Trigonal HfPd2O6 from first principles

This crystal was derived from ZrPd2O6 (P-31m) by replacing Zr by Hf.

How was it computed?
VASP relaxed the cell in HSE06, with PBE PAW potentials (O, Pd, Hf_pv), a 520 eV cutoff, Gaussian smearing of 0.02 eV, 25% exact exchange screened at 0.2 1/Å, and energies, forces and stresses corrected to twice the k-points along each axis by r2SCAN's change. That geometry also served for RPA@r2SCAN (VASP). A copy was also relaxed with r2SCAN (VASP).

Computing times, on virtual CPUs of a shared Intel Xeon server
Method | k-points | One run
HSE06 (VASP) | 3×3×3 | not given
r2SCAN (VASP) | 5×5×5 | not given
MS2 (VASP) | 5×5×5 | not given
mBEEF (VASP) | 5×5×5 | not given
r2SCAN0 (VASP) | 3×3×3 | not given
RPA@r2SCAN (VASP) | n/a | not given
HSE06+BSE (VASP) | 6×6×6 | not given
PBEsol+DMFT (w2dynamics) | 10×10×10 | 9.2 min on 8 CPUs
One run is the wall time to compute the 9-atom cell from scratch, at fixed geometry with those k-points, plus any analysis of its bands, orbitals and charges, which differs between methods. Semilocal runs correct the energies, forces and stresses of HSE06 (VASP) for a coarse k-mesh, and a single run's time leaves them out. The time of a method with +BSE in its name includes its semilocal bands and screening, but not the run whose gap it borrows. The RPA's time for a cell covers about twenty starts of its program, on the primitive cell and several k-meshes, which count as one run. DMFT's k-points and times are for primitive cells, which can have fewer atoms, and one run covers its bands and all the iterations of its loop.

The RPA's numerical error is about 5 meV per atom in a crystal with a clear gap and 15 in one without, or at times three times that, so it doesn't resolve smaller differences. The HSE06 k-mesh is coarse, which can put its gap about 0.1 eV off.

Where are the atoms?
data_HfPd2O6
_symmetry_space_group_name_H-M 'P-31m'
_symmetry_Int_Tables_number 162
_cell_length_a 5.048
_cell_length_b 5.048
_cell_length_c 4.482
_cell_angle_alpha 90
_cell_angle_beta 90
_cell_angle_gamma 120
loop_
_atom_site_label
_atom_site_fract_x
_atom_site_fract_y
_atom_site_fract_z
O1 0 0.3414 0.2368
Hf1 0 0 0.5
Pd1 0.3333 0.6667 0

What is known of its stability?
At 0 K, PBEsol in the program VASP finds no imaginary vibration at the zone centre.

What does the calculation predict?
Property | HSE06 | r2SCAN | RPA@r2SCAN
Band gap (eV) | 2.84 | 1.42 | n/a
Formation energy (eV/atom) | −1.401 | −1.586 | −1.444
Volume per atom (Å³) | 10.99 | 11.13 | n/a
Bulk modulus (GPa) | 235 | 227 | n/a

In HSE06 the gap is indirect; the conduction edge is mainly Pd d. r2SCAN0 typically makes a semiconductor's gap 0.7 eV too wide. The hybrid r2SCAN0 in the program VASP disagrees on the band gap, giving 3.85 eV. Dynamical mean-field theory (PBEsol+DMFT in w2dynamics; U = 5.2 eV and J = 0.7 eV on Pd d; a static U of 8 eV on O p) describes the paramagnet at 600 K. Such results depend on U and J, and a gap is typically 0.6 eV off. The paramagnet is an insulator, whose states are 41% Pd d just below the gap and 53% just above. It has a gap of about 2.4 eV and no large unscreened d moment. Excitons were added by the Bethe-Salpeter equation (HSE06+BSE, in VASP), on r2SCAN bands moved rigidly to the gap of HSE06. In tests, such excitons' binding energies lay 10 to 90% above those of published calculations. The ions are held still. In a polar crystal their screening weakens the real binding, at times severalfold if it is well under 1 eV. HSE06's gap is often 1 to 3 eV too narrow in a wide-gap crystal, and about 1 eV in a thin film, which puts the excitons too low by as much, and an index up to 15% too high. In HSE06+BSE, the lowest direct exciton's binding energy is 0.44 eV and the lowest bright exciton's energy is 2.55 eV. The binding energy counts from the smallest direct gap, and that exciton is dark or weak.